Relaxed structures: SrCu2SnSe4

In SrCu2SnSe4, every Sn atom was replaced by Ti or Pb. Each began in the structure of SrCu2SnSe4, and the atoms and the lattice relaxed within its symmetry.

SrCu2SnSe4 (Ama2), relaxed in PBE (VASP):
{"group": "Ama2", "cell": {"a": 11.118, "b": 10.929, "c": 6.791}, "sites": [["Cu", "8c", 0.1313, 0.2752, 0.7304], ["Se", "4b", 0.25, 0.0966, 0.8513], ["Se", "4b", 0.25, 0.4389, 0.8966], ["Se", "8c", 0.0676, 0.2614, 0.3872], ["Sn", "4b", 0.25, 0.1517, 0.2235], ["Sr", "4a", 0, 0, 0.6231]]}
